Crystal record: V2Ru21B6 (Fm-3m)

The starting structure is that of Re2Co21B6 (Fm-3m), with Re replaced by V, and Co replaced by Ru.

VASP relaxed the atoms and the lattice in PBE, with PBE PAW potentials (B, V_pv, Ru_pv), a 520 eV cutoff, Gaussian smearing of 0.1 eV and 4×4×4 k-points along the computed cell's own vectors. The spins are collinear and spin–orbit coupling is left out, so no moment has an orbital part. An atom's moment is the part within a sphere round it, so the atoms' moments needn't add up to the cell's.

Computing times, on virtual CPUs of a shared Intel Xeon server
Method | k-points | Work | Runs | Total CPU time
PBE (VASP) | 4×4×4 | 1 cell of 29 atoms, relaxed | 3 | 2.1 h
A total includes any relaxation, mostly from another method's geometry, and further runs for band edges, spin states, other properties or references, whose cells and meshes can differ.

The PBE formation energy is against the pure elements, each relaxed by the same method, and has no fitted corrections. In a test on known compounds, such values lay typically 0.05 eV per atom from measured enthalpies, and over 0.18 in one case of ten. It doesn't show whether the crystal is stable against other compounds.

The crystal is cubic, Fm-3m (No. 225), with a = 11.267 Å. These and the sites are of the conventional cell, and the computed one has 29 atoms.

Element | Site | Position | Spin moment in PBE (μB)
B | 24e | 0, 0, 0.2234 | 0.00
V | 8c | 1/4, 1/4, 1/4 | 0.00
Ru | 4b | 0, 0, 1/2 | 0.00
Ru | 32f | 0.1217, 0.1217, 0.1217 | 0.00
Ru | 48i | 0, 0.1682, 0.3318 | 0.00

Property | Method and value
Net spin moment of the 29-atom cell | PBE gives 0.00 μB
Formation energy | PBE gives −0.132 eV/atom
Volume | PBE gives 12.33 Å³ per atom

In PBE the state given has no atom with a moment of 0.1 μB or more, and no gap or one of under 0.1 eV. Its spins started with sizes of 2.5 μB on V. The crystal was first relaxed from a start with parallel spins, and one other pattern of signs was then tried at that geometry. That ended with much the same moments as the first. An order that wasn't tried may lie lower. The relaxation kept the symmetry of the atoms and their starting spins. Any distortions of under 0.02 Å were then averaged out.